GaAl4PSb4 (R3m)

The starting structure is that of AlSb (F-43m), with 1/5 of the Al replaced by Ga and 1/5 of the Sb replaced by P in one ordered arrangement.

Structure relaxed by PBEsol in the program VASP. Also run on that structure: r2SCAN (VASP). Relaxed separately: the machine-learned potential MACE-MPA-0+D3(BJ).

Computing times, on virtual CPUs of a shared server
Method | k-points | One run
PBEsol (VASP) | 7×7×7 | 3.7 min on 1 CPU
r2SCAN (VASP) | 7×7×7 | 11 min on 1 CPU
MACE-MPA-0+D3(BJ) | n/a | under 1 s on 1 CPU
One run is the wall time to compute the 10-atom cell from scratch, at fixed geometry with those k-points, plus any analysis of its bands, orbitals and charges, which differs between methods.

The formation energy's elemental references include orthorhombic P.

The crystal is trigonal, R3m (No. 160, hexagonal axes), with a = 4.256 Å, c = 52.175 Å. Its sites are Al 3a (0, 0, 0.9981), 3a (0, 0, 0.5955), 3a (0, 0, 0.2047), 3a (0, 0, 0.8020); P 3a (0, 0, 0.2502); Ga 3a (0, 0, 0.4000); Sb 3a (0, 0, 0.6466), 3a (0, 0, 0.8530), 3a (0, 0, 0.4506), 3a (0, 0, 0.0492). Ga has 4 Sb at 2.62 to 2.64 Å.

Property | Method and value
Band gap (eV) | PBEsol gives 0.11, r2SCAN gives 0.49
Formation energy (eV/atom) | PBEsol gives −0.153, MACE-MPA-0+D3(BJ) gives −0.137
Volume per atom (Å³) | PBEsol gives 27.29, MACE-MPA-0+D3(BJ) gives 26.86
Bulk modulus (GPa) | MACE-MPA-0+D3(BJ) gives 64
Highest TO phonon at Γ (cm⁻¹) | PBEsol gives 414, MACE-MPA-0+D3(BJ) gives 398

The PBEsol gap is so narrow that the bands may be crossed or inverted.

At 0 K, PBEsol finds no imaginary vibration at the zone centre.